Computed properties of BaCaF2Cl2 (P4mm)

The starting structure is that of CaFCl (P4/nmm), with half of the Ca replaced by Ba in one ordered arrangement.

How was it computed?
The geometry is from LDA (VASP, 520 eV cutoff) under symmetry constraints. Single-point runs followed with G0W0@LDA (ABINIT) and the hybrid HSE06@PBE (GPAW). Values from the machine-learned potential SevenNet-0 follow a separate relaxation.

Computing times, on virtual CPUs of a shared server
Method | k-points | One run
LDA (VASP) | 6×6×4 | not given
HSE06@PBE (GPAW) | 4×4×2 | 93 s on 2 CPUs
G0W0@LDA (ABINIT) | 3×3×2 | not given
SevenNet-0 | n/a | under 1 s on 1 CPU
One run is the wall time to compute the 6-atom cell from scratch, at fixed geometry with those k-points, plus any analysis of its bands, orbitals and charges, which differs between methods.

The G0W0@LDA gap is rough, as its k-mesh is coarse.

Where are the atoms?
{"space_group": "P4mm (No. 99)", "abc_angstrom": [4.038, 4.038, 6.887], "angles": [90, 90, 90], "sites": [["F", "2c", 0, 0.5, 0.0218], ["Cl", "1b", 0.5, 0.5, 0.6225], ["Cl", "1a", 0, 0, 0.3447], ["Ca", "1b", 0.5, 0.5, 0.1967], ["Ba", "1a", 0, 0, 0.7925]]}

What does the calculation predict?
Property | Method and value
Band gap (eV) | LDA gives 4.76, G0W0@LDA gives 7.88, HSE06@PBE gives 6.51
Formation energy (eV/atom) | LDA gives −3.469, SevenNet-0 gives −3.209
Volume per atom (Å³) | LDA gives 18.72, SevenNet-0 gives 20.85
Mean static permittivity | LDA gives 10.8
Bulk modulus (GPa) | LDA gives 63, SevenNet-0 gives 45
Harmonic-mean electron mass (m_e) | LDA gives 0.562

In LDA the gap is direct; the valence edge is mainly Cl p. TASK in the program GPAW has no result, as it didn't converge within the allowed steps.

What is known of its stability?
At 0 K, LDA finds no imaginary vibration at the zone centre.